Computed properties of FeCoNi2 (Pmma)

FeCoNi2 was modelled from FePtNi2 (Pmma; itself made from Ni3Fe by substitution) by replacing Pt by Co.

Structure relaxed by PBEsol in the program Quantum ESPRESSO. Relaxed separately: the machine-learned potential PET-OMat-S.

Computing times, on virtual CPUs of a shared server
Method | k-points | One run
PBEsol (Quantum ESPRESSO) | 8×11×8 | 3.8 min on 16 CPUs
PET-OMat-S | n/a | under 1 s on 1 CPU
One run is the wall time to compute the 8-atom cell from scratch, at fixed geometry with those k-points, plus any analysis of its bands, orbitals and charges, which differs between methods.

The density of states is a broadened average over interpolated bands, and can be 20% or more from the value at the Fermi level itself. The spins were started parallel, and another order may lie lower.

The crystal is orthorhombic, Pmma (No. 51), with a = 4.918 Å, b = 3.483 Å, c = 4.936 Å. Its sites are Fe 2e (1/4, 0, 0.245); Ni 2d (0, 1/2, 1/2), 2e (1/4, 0, 0.747); Co 2b (0, 1/2, 0).

Formation energy (eV/atom): PBEsol gives −0.061, PET-OMat-S gives −0.063
Spin moment per atom (μB): PBEsol gives 1.38
Volume per atom (Å³): PBEsol gives 10.57, PET-OMat-S gives 10.98
Bulk modulus (GPa): PET-OMat-S gives 180
Density of states at E_F (states/eV per atom): PBEsol gives 0.71

It has no band gap in PBEsol, and the states at the Fermi level are mainly Ni d and Co d.

At 0 K, PET-OMat-S finds no imaginary vibration in a supercell of 64 atoms.